Relaxed structures: BaSc2As2

Films of BaSc2As2 with (101) faces were cut to different thicknesses. Each has the bulk's composition, and bare surfaces. Indices refer to the conventional cell of the ordered crystal (I4/mmm). The in-plane lattice was held at the bulk's, and all atoms relaxed.

The (101) surface of BaSc2As2 (I4/mmm), 4.2 Å film, relaxed in r2SCAN (VASP):
5
Lattice="4.439 0 0 -2.2195 7.2371 0 0 0 16.0689" pbc="T T F"
Sc 2.219 4.99 6.848
As 0 6.433 6.899
Ba 0 1.41 8.034
As 2.219 3.625 9.17
Sc 0 5.068 9.221

The (101) surface of BaSc2As2 (I4/mmm), 4.2 Å film, relaxed in PBEsol (VASP):
5
Lattice="4.3909 0 0 -2.1955 7.0334 0 0 0 16.0689" pbc="T T F"
Sc 2.195 4.797 6.855
As 0 6.247 6.863
Ba 0 1.371 8.034
As 2.195 3.527 9.206
Sc 0 4.977 9.214

The (101) surface of BaSc2As2 (I4/mmm), 8.3 Å film, relaxed in r2SCAN (VASP):
10
Lattice="4.439 0 0 -2.2195 7.2371 0 0 0 20.2405" pbc="T T F"
As 0 6.669 6.638
Sc 2.219 5.321 6.89
Ba 0 1.485 8.26
Sc 0 5.526 9.105
As 2.219 3.912 9.24
As 2.219 0.318 11
Sc 2.219 5.942 11.136
Ba 0 2.745 11.98
Sc 0 6.147 13.351
As 2.219 4.799 13.602

The (101) surface of BaSc2As2 (I4/mmm), 8.3 Å film, relaxed in PBEsol (VASP):
10
Lattice="4.3909 0 0 -2.1955 7.0334 0 0 0 20.2405" pbc="T T F"
As 0 6.394 6.642
Sc 2.195 5.01 6.893
Ba 0 1.397 8.259
Sc 0 5.33 9.101
As 2.195 3.758 9.332
As 2.195 0.354 10.908
Sc 2.195 5.815 11.139
Ba 0 2.715 11.982
Sc 0 6.136 13.348
As 2.195 4.751 13.599

The (101) surface of BaSc2As2 (I4/mmm), 12.5 Å film, relaxed in r2SCAN (VASP):
15
Lattice="4.439 0 0 -2.2195 7.2371 0 0 0 24.4121" pbc="T T F"
As 0 6.785 6.54
Sc 2.219 5.411 6.778
Ba 0 1.625 8.221
Sc 0 5.628 8.986
As 2.219 4.072 9.222
As 2.219 0.453 10.769
Sc 2.219 6.113 11.101
Ba 0 2.821 12.206
Sc 0 6.766 13.311
As 2.219 5.188 13.643
As 2.219 1.569 15.19
Sc 0 0.013 15.426
Ba 0 4.016 16.191
Sc 2.219 0.23 17.634
As 2.219 6.093 17.872

The (101) surface of BaSc2As2 (I4/mmm), 12.5 Å film, relaxed in PBEsol (VASP):
15
Lattice="4.3909 0 0 -2.1955 7.0334 0 0 0 24.4121" pbc="T T F"
As 0 6.426 6.603
Sc 2.195 5.04 6.864
Ba 0 1.46 8.237
Sc 0 5.355 9.058
As 2.195 3.823 9.351
As 2.195 0.438 10.734
Sc 2.195 5.909 11.136
Ba 0 2.741 12.206
Sc 0 6.607 13.276
As 2.195 5.045 13.678
As 2.195 1.659 15.061
Sc 0 0.127 15.354
Ba 0 4.022 16.175
Sc 2.195 0.442 17.548
As 2.195 6.09 17.809
